Relaxed structures: Fe5Pd7

Films of Fe5Pd7 with (100) faces were cut to different thicknesses. Each has the bulk's composition, and bare surfaces. Indices refer to the conventional cell of the ordered crystal (C2/m). On the cubic axes of the simpler crystal in which Fe and Pd aren't told apart, (100) is of the type {311}. The in-plane lattice was held at the bulk's, and all atoms relaxed.

Fe5Pd7 (C2/m), spin-polarized, relaxed in PBEsol:
{"group": "C2/m", "cell": {"a": 13.56, "b": 2.721, "c": 9.034, "beta": 103.25}, "sites": [["Fe", "2a", 0, 0, 0], ["Fe", "4i", 0.1751, 0, 0.5167], ["Fe", "4i", 0.2429, 0.5, 0.7515], ["Pd", "2d", 0, 0.5, 0.5], ["Pd", "4i", 0.0817, 0, 0.754], ["Pd", "4i", 0.0984, 0.5, 0.267], ["Pd", "4i", 0.1651, 0.5, 0.0099]]}

The (100) surface of Fe5Pd7 (C2/m), 6.6 Å film, spin-polarized, relaxed in r2SCAN:
12
Lattice="2.7766 0 0 0 9.2177 0 0 0 19.4107" pbc="T T F"
Fe 0 1.567 6.896
Fe 1.388 3.499 7.512
Pd 0 8.118 7.542
Pd 0 5.537 8.181
Pd 1.388 0.846 8.852
Pd 0 3.023 9.705
Fe 1.388 7.632 9.705
Pd 1.388 5.199 10.559
Pd 0 0.509 11.23
Fe 1.388 2.546 11.899
Pd 0 7.145 11.869
Fe 0 4.478 12.515

The (100) surface of Fe5Pd7 (C2/m), 6.6 Å film, spin-polarized, relaxed in PBEsol:
12
Lattice="2.7208 0 0 0 9.0343 0 0 0 19.4107" pbc="T T F"
Fe 0 1.576 6.763
Fe 1.36 3.368 7.487
Pd 0 7.931 7.526
Pd 0 5.41 8.285
Pd 1.36 0.85 8.752
Pd 0 2.963 9.705
Fe 1.36 7.48 9.705
Pd 1.36 5.075 10.658
Pd 0 0.515 11.126
Fe 1.36 2.557 11.923
Pd 0 7.029 11.885
Fe 0 4.349 12.647

The (100) surface of Fe5Pd7 (C2/m), 13.2 Å film, spin-polarized, relaxed in r2SCAN:
24
Lattice="2.7766 0 0 0 9.2177 0 0 0 26.0096" pbc="T T F"
Fe 0 1.651 6.803
Pd 0 8.166 7.512
Fe 1.388 3.537 7.636
Pd 0 5.603 8.322
Pd 1.388 0.93 8.755
Fe 1.388 7.678 9.664
Pd 0 3.04 9.796
Pd 1.388 5.186 10.702
Pd 0 0.639 11.164
Pd 0 7.234 11.867
Fe 1.388 2.668 12.052
Fe 0 4.65 12.821
Fe 1.388 9.027 13.189
Fe 0 1.792 13.957
Pd 1.388 6.443 14.143
Pd 1.388 3.821 14.845
Pd 0 8.491 15.308
Pd 1.388 1.419 16.214
Fe 0 6 16.346
Pd 0 3.529 17.255
Pd 1.388 8.074 17.688
Fe 0 0.923 18.374
Pd 1.388 5.512 18.498
Fe 1.388 2.808 19.207

The (100) surface of Fe5Pd7 (C2/m), 13.2 Å film, spin-polarized, relaxed in PBEsol:
24
Lattice="2.7208 0 0 0 9.0343 0 0 0 26.0096" pbc="T T F"
Fe 0 1.627 6.732
Pd 0 7.939 7.488
Fe 1.36 3.375 7.561
Pd 0 5.429 8.357
Pd 1.36 0.863 8.708
Fe 1.36 7.472 9.651
Pd 0 2.941 9.767
Pd 1.36 5.031 10.719
Pd 0 0.579 11.1
Pd 0 7.058 11.869
Fe 1.36 2.597 12.059
Fe 0 4.536 12.848
Fe 1.36 8.869 13.162
Fe 0 1.774 13.951
Pd 1.36 6.347 14.141
Pd 1.36 3.791 14.909
Pd 0 8.374 15.291
Pd 1.36 1.43 16.242
Fe 0 5.933 16.358
Pd 0 3.508 17.302
Pd 1.36 7.976 17.652
Fe 0 0.996 18.449
Pd 1.36 5.466 18.521
Fe 1.36 2.744 19.278

The (100) surface of Fe5Pd7 (C2/m), 19.8 Å film, spin-polarized, relaxed in r2SCAN:
36
Lattice="2.7766 0 0 0 9.2177 0 0 0 32.6085" pbc="T T F"
Fe 0 1.717 6.807
Pd 0 8.234 7.521
Fe 1.388 3.596 7.687
Pd 0 5.669 8.361
Pd 1.388 1.005 8.76
Fe 1.388 7.732 9.666
Pd 0 3.101 9.841
Pd 1.388 5.24 10.746
Pd 0 0.705 11.169
Pd 0 7.306 11.863
Fe 1.388 2.707 12.12
Fe 0 4.691 12.866
Fe 1.388 9.104 13.179
Fe 0 1.845 14.044
Pd 1.388 6.514 14.127
Pd 1.388 3.898 14.917
Pd 0 8.555 15.294
Pd 1.388 1.437 16.304
Fe 0 6.046 16.304
Pd 0 3.536 17.314
Pd 1.388 8.193 17.691
Pd 1.388 5.577 18.481
Fe 0 1.029 18.564
Fe 1.388 2.987 19.429
Fe 0 7.401 19.743
Fe 1.388 0.167 20.488
Pd 0 4.785 20.745
Pd 0 2.168 21.439
Pd 1.388 6.851 21.863
Pd 0 8.99 22.767
Fe 1.388 4.359 22.942
Pd 1.388 1.869 23.849
Pd 0 6.422 24.248
Fe 1.388 8.495 24.922
Pd 0 3.858 25.088
Fe 0 1.156 25.801

The (100) surface of Fe5Pd7 (C2/m), 19.8 Å film, spin-polarized, relaxed in PBEsol:
36
Lattice="2.7208 0 0 0 9.0343 0 0 0 32.6085" pbc="T T F"
Fe 0 1.648 6.722
Pd 0 7.943 7.483
Fe 1.36 3.385 7.577
Pd 0 5.437 8.374
Pd 1.36 0.873 8.693
Fe 1.36 7.475 9.641
Pd 0 2.944 9.781
Pd 1.36 5.028 10.739
Pd 0 0.582 11.08
Pd 0 7.07 11.853
Fe 1.36 2.58 12.089
Fe 0 4.52 12.868
Fe 1.36 8.892 13.142
Fe 0 1.776 14.009
Pd 1.36 6.359 14.111
Pd 1.36 3.811 14.955
Pd 0 8.38 15.273
Pd 1.36 1.408 16.304
Fe 0 5.925 16.304
Pd 0 3.47 17.336
Pd 1.36 8.039 17.653
Pd 1.36 5.491 18.497
Fe 0 1.04 18.599
Fe 1.36 2.958 19.466
Fe 0 7.331 19.74
Fe 1.36 0.236 20.52
Pd 0 4.781 20.755
Pd 0 2.234 21.528
Pd 1.36 6.822 21.87
Pd 0 8.906 22.828
Fe 1.36 4.375 22.968
Pd 1.36 1.943 23.916
Pd 0 6.413 24.235
Fe 1.36 8.466 25.031
Pd 0 3.908 25.125
Fe 0 1.169 25.886
